Computed properties of SrLi2Al3 (P6/mmm)

SrLi2Al3 was modelled from SrCu2Al3 (P6/mmm) by replacing Cu by Pd, then replacing Pd by Li.

r2SCAN: meta-GGA DFT (our DFT code), gave the structure
HSE06: hybrid DFT (our DFT code), relaxed for itself
PBEsol: plane-wave DFT (our DFT code), relaxed for itself
RPA@r2SCAN: random-phase approximation (VASP), at the r2SCAN geometry

Computing times, on virtual CPUs of a shared Intel Xeon server
Method | k-points | One run
r2SCAN (our DFT code) | 7×7×9 | 39 s on 1 CPU
r2SCAN (VASP) | 7×7×9 | not given
PBEsol (our DFT code) | 7×7×9 | 26 s on 1 CPU
LAK (VASP) | 7×7×9 | not given
HISS (our DFT code) | 6×6×7 | 55 s on 2 CPUs
HSE06 (our DFT code) | 6×6×7 | 52 s on 2 CPUs
RPA@r2SCAN (VASP) | n/a | not given
One run is the wall time to compute the 6-atom cell from scratch, at fixed geometry with those k-points, plus any analysis of its bands, orbitals and charges, which differs between methods. The RPA's time for a cell covers about twenty starts of its program, on the primitive cell and several k-meshes, which count as one run.

The RPA's numerical error is about 5 meV per atom in a crystal with a clear gap and 15 in one without, or at times three times that, so it doesn't resolve smaller differences. HSE06 tends to make a metal's bands too wide and its moments too large, so a GGA is often nearer to measurement. The density of states is a broadened average over interpolated bands, and can be 20% or more from the value at the Fermi level itself.

The crystal is hexagonal, P6/mmm (No. 191), with a = 5.594 Å, c = 4.532 Å. Its sites are Al 3g (0, 1/2, 1/2); Li 2c (1/3, 2/3, 0); Sr 1a (0, 0, 0).

Property | r2SCAN | HSE06 | PBEsol | RPA@r2SCAN
Formation energy (eV/atom) | −0.216 | −0.209 | −0.195 | −0.239
Volume per atom (Å³) | 20.47 | 20.46 | 20.04 | n/a
Bulk modulus (GPa) | n/a | 43 | 44 | n/a
Density of states at E_F (states/eV per atom) | 0.39 | 0.33 | 0.41 | n/a
Highest phonon at Γ (cm⁻¹) | 440 | 430 | 448 | n/a

It has no band gap in r2SCAN. It has none in HISS or HSE06 either.

At 0 K, r2SCAN finds no imaginary vibration at the zone centre.